WVCN (P2/m)

WVCN was built from TaNbCN (Pm; itself made from NbN by substitution) by replacing Ta by W, then replacing Nb by V.

Method
VASP relaxed the cell in r2SCAN, with PBE PAW potentials (C, N, V_sv, W_sv), a 520 eV cutoff, Gaussian smearing of 0.1 eV. A copy was also relaxed with PBEsol (Quantum ESPRESSO) and the machine-learned potential PET-OMat-S.

Computing times, on virtual CPUs of a shared server
Method | k-points | One run
r2SCAN (VASP) | 7×11×6 | not given
r2SCAN (GPAW) | 7×11×6 | 3.4 min on 8 CPUs
PBEsol (Quantum ESPRESSO) | 7×11×6 | not given
TPSS (VASP) | 7×11×6 | not given
PET-OMat-S | n/a | under 1 s on 1 CPU
One run is the wall time to compute the 8-atom cell from scratch, at fixed geometry with those k-points, plus any analysis of its bands, orbitals and charges, which differs between methods.

The cell's proportions changed by 30% as it relaxed. The density of states is a broadened average over interpolated bands, and can be 20% or more from the value at the Fermi level itself. The formation energy's elemental references include diamond-cubic C.

Structure
The crystal is monoclinic (P2/m). Its primitive cell in extended XYZ format, in Å:
8
Lattice="4.9359 0 -0.0168 0 -2.8626 0 -0.0219 0 -5.372" pbc="T T T"
C 2.461 0 -1.714
C -0.007 -1.431 -1.706
N -0.018 -1.431 -4.392
N 2.45 0 -4.4
V 1.64 -1.431 -3.035
V 3.281 -1.431 -0.393
W 0.845 0 -0.394
W 4.077 0 -3.034

Properties
Property | r2SCAN | PBEsol | PET-OMat-S
Formation energy (eV/atom) | −0.534 | −0.561 | −0.420
Volume per atom (Å³) | 9.49 | 9.30 | 9.60
Bulk modulus (GPa) | n/a | n/a | 338
Density of states at E_F (states/eV per atom) | 0.28 | 0.32 | n/a

It has no band gap in r2SCAN, and the states at the Fermi level are mainly V d and W d.

Stability
At 0 K, PET-OMat-S finds no imaginary vibration in a supercell of 64 atoms.